Trigonal ZrMoSiC3 from first principles

ZrMoSiC3 was modelled from TiMoSiC3 (P3m1; itself made from SiC by substitution) by replacing Ti by Zr.

Method
The geometry is from r2SCAN (VASP, 520 eV cutoff) under symmetry constraints. Values from PBEsol (VASP) and the machine-learned potential PET-OMat-S follow a separate relaxation.

Computing times, on virtual CPUs of a shared Intel Xeon server
Method | k-points | One run
r2SCAN (VASP) | 11×11×2 | not given
r2SCAN (GPAW) | 11×11×2 | 2.6 min on 8 CPUs
PBEsol (VASP) | 11×11×2 | not given
mBEEF (VASP) | 11×11×2 | not given
SCAN (VASP) | 11×11×2 | not given
HSE06 (VASP) | 6×6×1 | not given
PET-OMat-S | n/a | under 1 s on 1 CPU
One run is the wall time to compute the 12-atom cell from scratch, at fixed geometry with those k-points, plus any analysis of its bands, orbitals and charges, which differs between methods.

The formation energy's elemental references include diamond-cubic C.

Structure
The crystal is trigonal (P3m1). Its primitive cell in fractional coordinates:
a, b, c = 3.377, 3.377, 16.009 Å; α, β, γ = 90°, 90°, 120°
C 0 0 0.8832
C 0 0 0.3659
C 0.3333 0.6667 0.6918
C 0.6667 0.3333 0.2258
C 0.6667 0.3333 0.5362
C 0.3333 0.6667 0.031
Si 0.6667 0.3333 0.6587
Si 0 0 0.9987
Zr 0.3333 0.6667 0.8344
Zr 0.3333 0.6667 0.1734
Mo 0.6667 0.3333 0.3548
Mo 0 0 0.4923

Zr has 4 C at 2.10 to 2.28 Å; Si has 4 C at 1.85 to 2.02 Å; Mo has 4 C at 1.96 to 2.07 Å.

Properties
Property | r2SCAN | PBEsol | PET-OMat-S
Formation energy (eV/atom) | 0.026 | 0.142 | 0.132
Volume per atom (Å³) | 13.18 | 12.97 | 13.26
Bulk modulus (GPa) | n/a | n/a | 169

It has no band gap in r2SCAN.

Stability
At 0 K, PET-OMat-S finds no imaginary vibration in a supercell of 48 atoms. In r2SCAN it is unstable against its elements.